Ga2PBr (P4/mmm)

This crystal was built from In2PBr (Ima2; itself made from InTe by substitution) by replacing In by Sc, then replacing Sc by Ga.

Method
The geometry is from PBEsol (VASP, 450 eV cutoff) under symmetry constraints. Single-point runs followed with r2SCAN+rVV10 (VASP). Values from the machine-learned potential SevenNet-0 follow a separate relaxation.

Computing times, on virtual CPUs of a shared server
Method | k-points | One run
PBEsol (VASP) | 7×7×11 | 58 s on 1 CPU
r2SCAN+rVV10 (VASP) | 7×7×11 | 5.4 min on 1 CPU
SevenNet-0 | n/a | under 1 s on 1 CPU
One run is the wall time to compute the 4-atom cell from scratch, at fixed geometry with those k-points, plus any analysis of its bands, orbitals and charges, which differs between methods.

A machine-learned potential finds that this structure, once disturbed, distorts and gains at least 328 meV per atom. The density of states is a broadened average over interpolated bands, and can be 20% or more from the value at the Fermi level itself. The formation energy's elemental references include the Br2 molecule and orthorhombic P. The Fermi velocity is from interpolated bands, which at times puts it 10 to 20% too low.

Properties
Method | Formation energy (eV/atom) | Volume per atom (Å³) | Density of states at E_F (states/eV per atom) | Mean Fermi velocity (10⁵ m/s)
PBEsol | 0.059 | 19.49 | 0.34 | 7.5
SevenNet-0 | 0.045 | 20.97 | n/a | n/a
r2SCAN+rVV10 | n/a | n/a | 0.29 | 8.5

It has no band gap in PBEsol, and the states at the Fermi level are mainly P p and Ga s.

Stability
At 0 K, SevenNet-0 finds it unstable, with imaginary vibration at the zone centre (down to 211i cm⁻¹). In PBEsol it is unstable against its elements.

Structure
data_Ga2PBr
_symmetry_space_group_name_H-M 'P4/mmm'
_symmetry_Int_Tables_number 123
_cell_length_a 4.957
_cell_length_b 4.957
_cell_length_c 3.173
_cell_angle_alpha 90
_cell_angle_beta 90
_cell_angle_gamma 90
loop_
_atom_site_label
_atom_site_fract_x
_atom_site_fract_y
_atom_site_fract_z
P1 0 0 0
Br1 0.5 0.5 0
Ga1 0 0.5 0.5